Relaxed structures: Be2SiGeAs4

One point defect at a time was put into Be2SiGeAs4: Ge-on-Be antisite (site 1 of 2); Ge-on-Be antisite (site 2 of 2); As vacancy. The perfect cell has 32 atoms. Its lattice was held, and the atoms relaxed.

A neutral Ge-on-Be antisite (site 1 of 2) in Be2SiGeAs4 (I-4), 32-atom cell, relaxed in PBE (GPAW):
{"group": "I-4", "cell": {"a": 7.657, "c": 21.71}, "sites": [["As", "8g", 0.0089, 0.7701, 0.4358], ["As", "8g", 0.0095, 0.2735, 0.6857], ["As", "8g", 0.0105, 0.2442, 0.179], ["As", "8g", 0.0113, 0.7662, 0.9379], ["Be", "2a", 0, 0, 0], ["Be", "2b", 0, 0, 0.5], ["Be", "2d", 0, 0.5, 0.75], ["Be", "8g", 0.2413, 0.2512, 0.6227], ["Ge", "2c", 0, 0.5, 0.25], ["Ge", "4e", 0, 0, 0.2535], ["Ge", "4f", 0, 0.5, 0.0022], ["Si", "8g", 0.2431, 0.7463, 0.6225]]}

A neutral Ge-on-Be antisite (site 2 of 2) in Be2SiGeAs4 (I-4), 32-atom cell, relaxed in PBE (GPAW):
{"group": "I-4", "cell": {"a": 7.657, "c": 21.71}, "sites": [["As", "8g", 0.0179, 0.7385, 0.1886], ["As", "8g", 0.0184, 0.265, 0.9325], ["As", "8g", 0.0189, 0.2379, 0.4391], ["As", "8g", 0.0191, 0.7423, 0.6906], ["Be", "2b", 0, 0, 0.5], ["Be", "2c", 0, 0.5, 0.25], ["Be", "2d", 0, 0.5, 0.75], ["Be", "8g", 0.2425, 0.2486, 0.373], ["Ge", "2a", 0, 0, 0], ["Ge", "8g", 0.2428, 0.7529, 0.3729], ["Si", "4e", 0, 0, 0.248], ["Si", "4f", 0, 0.5, 0.0023]]}

A neutral As vacancy in Be2SiGeAs4 (I-4), 32-atom cell, spin-polarized, relaxed in PBE (GPAW):
31
Lattice="-5.4144 -5.4144 0 5.4144 -5.4144 0 -5.4144 0 10.855" pbc="T T T"
Si -2.685 -8.123 0.047
Si 2.647 -7.965 0.131
As -1.241 -9.508 1.338
As -4.202 -6.802 1.334
As -1.214 -3.963 1.359
Ge 2.523 -5.681 2.476
Ge -2.701 -5.407 2.684
Be 0.049 -2.718 2.769
Be -0.258 -8.377 2.948
As 1.397 -3.986 4.038
As -1.319 -1.467 4.047
As -1.323 -6.853 4.12
As -4.056 -3.923 4.12
Be -2.694 -8.15 5.418
Si -5.412 -5.439 5.415
Si 0.056 -5.375 5.42
Be -2.646 -2.679 5.426
As -3.902 -6.743 6.753
As -6.872 -4.091 6.759
As -1.464 -4.092 6.765
As -3.889 -1.299 6.755
Be -8.094 -5.387 8.15
Be -2.664 -5.435 8.141
Ge -5.393 -2.682 8.141
Ge -5.363 -8.14 8.151
As -6.797 -6.667 9.519
As -3.983 -4.191 9.521
As -3.962 -9.563 9.576
As -1.363 -6.629 9.555
Be -5.643 -5.153 10.639
Be -10.789 -5.384 10.835
